Relaxed structures: TiPt

One point defect at a time was put into TiPt: Ti vacancy; Pt vacancy. The perfect cell has 32 atoms. Its lattice was held, and the atoms relaxed.

A neutral Ti vacancy in TiPt (Pmma), 32-atom cell, relaxed in r2SCAN (VASP):
{"group": "Imm2", "cell": {"a": 9.212, "b": 11.055, "c": 9.709}, "sites": [["Pt", "4d", 0, 0.1239, 0.0254], ["Pt", "4d", 0, 0.1251, 0.5328], ["Pt", "4d", 0, 0.3718, 0.038], ["Pt", "4d", 0, 0.3774, 0.5283], ["Pt", "8e", 0.2441, 0.1257, 0.722], ["Pt", "8e", 0.2478, 0.1245, 0.2196], ["Ti", "2a", 0, 0, 0.2799], ["Ti", "2a", 0, 0, 0.7708], ["Ti", "2b", 0, 0.5, 0.2724], ["Ti", "4c", 0.2349, 0.5, 0.9641], ["Ti", "4c", 0.2499, 0.5, 0.4759], ["Ti", "4d", 0, 0.2473, 0.2758], ["Ti", "4d", 0, 0.2779, 0.7744], ["Ti", "8e", 0.2486, 0.2495, 0.476]]}

A neutral Ti vacancy in TiPt (Pmma), 32-atom cell, relaxed in PBEsol (VASP):
{"group": "Imm2", "cell": {"a": 9.139, "b": 10.962, "c": 9.642}, "sites": [["Pt", "4d", 0, 0.1241, 0.0267], ["Pt", "4d", 0, 0.1249, 0.5329], ["Pt", "4d", 0, 0.3725, 0.0385], ["Pt", "4d", 0, 0.3774, 0.5297], ["Pt", "8e", 0.2444, 0.1257, 0.7208], ["Pt", "8e", 0.2478, 0.1244, 0.219], ["Ti", "2a", 0, 0, 0.2813], ["Ti", "2a", 0, 0, 0.773], ["Ti", "2b", 0, 0.5, 0.2751], ["Ti", "4c", 0.235, 0.5, 0.9628], ["Ti", "4c", 0.2498, 0, 0.9743], ["Ti", "4d", 0, 0.2481, 0.2775], ["Ti", "4d", 0, 0.2772, 0.7764], ["Ti", "8e", 0.2488, 0.2503, 0.4742]]}

A neutral Pt vacancy in TiPt (Pmma), 32-atom cell, relaxed in PBEsol (VASP):
{"group": "Imm2", "cell": {"a": 9.139, "b": 10.962, "c": 9.642}, "sites": [["Pt", "2a", 0, 0, 0.5311], ["Pt", "2b", 0, 0.5, 0.0361], ["Pt", "2b", 0, 0.5, 0.5293], ["Pt", "4c", 0.2458, 0, 0.727], ["Pt", "4c", 0.2496, 0.5, 0.7166], ["Pt", "4d", 0, 0.2473, 0.0282], ["Pt", "4d", 0, 0.2508, 0.5314], ["Pt", "8e", 0.248, 0.2497, 0.2181], ["Ti", "4d", 0, 0.1198, 0.2657], ["Ti", "4d", 0, 0.1319, 0.7726], ["Ti", "4d", 0, 0.3707, 0.2792], ["Ti", "4d", 0, 0.3779, 0.7787], ["Ti", "8e", 0.2442, 0.1256, 0.9773], ["Ti", "8e", 0.2476, 0.1248, 0.4729]]}
